Relaxed structures: ScAlO3

A uniaxial stress strained ScAlO3 along [001]. Positive strain is tensile. Indices refer to the conventional cell of the ordered crystal (Cm). The atoms and the rest of the lattice relaxed, so that the only stress is the imposed one.

ScAlO3 (Cm), -1.2% uniaxial strain along [001], relaxed in PBEsol (VASP):
{"group": "Cm", "cell": {"a": 12.612, "b": 3.111, "c": 5.843, "beta": 105.01}, "sites": [["Al", "2a", 0.0924, 0, 0.7925], ["Al", "2a", 0.1591, 0.5, 0.3064], ["O", "2a", 0.0098, 0.5, 0.2516], ["O", "2a", 0.0137, 0.5, 0.7396], ["O", "2a", 0.1575, 0, 0.1043], ["O", "2a", 0.1642, 0, 0.5589], ["O", "2a", 0.3129, 0.5, 0.4285], ["O", "2a", 0.3339, 0.5, 0.9017], ["Sc", "2a", 0.3382, 0, 0.6893], ["Sc", "2a", 0.4183, 0.5, 0.2272]]}

ScAlO3 (Cm), -2.4% uniaxial strain along [001], relaxed in PBEsol (VASP):
{"group": "Cm", "cell": {"a": 12.703, "b": 3.109, "c": 5.772, "beta": 105.5}, "sites": [["Al", "2a", 0.3402, 0, 0.6969], ["Al", "2a", 0.4094, 0.5, 0.2117], ["O", "2a", 0.1654, 0, 0.0887], ["O", "2a", 0.1877, 0, 0.5682], ["O", "2a", 0.3365, 0.5, 0.4424], ["O", "2a", 0.3419, 0.5, 0.8991], ["O", "2a", 0.4889, 0, 0.7586], ["O", "2a", 0.4889, 0, 0.2708], ["Sc", "2a", 0.078, 0, 0.76], ["Sc", "2a", 0.1631, 0.5, 0.3037]]}

ScAlO3 (Cm), -3.6% uniaxial strain along [001], relaxed in PBEsol (VASP):
{"group": "Cm", "cell": {"a": 12.771, "b": 3.105, "c": 5.702, "beta": 106.12}, "sites": [["Al", "2a", 0.0893, 0, 0.7846], ["Al", "2a", 0.1605, 0.5, 0.3002], ["O", "2a", 0.0086, 0.5, 0.716], ["O", "2a", 0.0116, 0.5, 0.2276], ["O", "2a", 0.159, 0, 0.0978], ["O", "2a", 0.1623, 0, 0.5553], ["O", "2a", 0.312, 0.5, 0.4364], ["O", "2a", 0.3345, 0.5, 0.9224], ["Sc", "2a", 0.3361, 0, 0.7048], ["Sc", "2a", 0.4263, 0.5, 0.2549]]}

ScAlO3 (Cm), -3.6% uniaxial strain along [001], other dimensions held, relaxed in PBEsol (VASP):
{"group": "Cm", "cell": {"a": 12.484, "b": 3.11, "c": 5.701, "beta": 104.35}, "sites": [["Al", "2a", 0.0893, 0, 0.7893], ["Al", "2a", 0.1615, 0.5, 0.3016], ["O", "2a", 0.0101, 0.5, 0.7305], ["O", "2a", 0.012, 0.5, 0.2364], ["O", "2a", 0.1609, 0, 0.0988], ["O", "2a", 0.1618, 0, 0.5533], ["O", "2a", 0.3132, 0.5, 0.4354], ["O", "2a", 0.3323, 0.5, 0.9148], ["Sc", "2a", 0.3354, 0, 0.6996], ["Sc", "2a", 0.4235, 0.5, 0.2403]]}
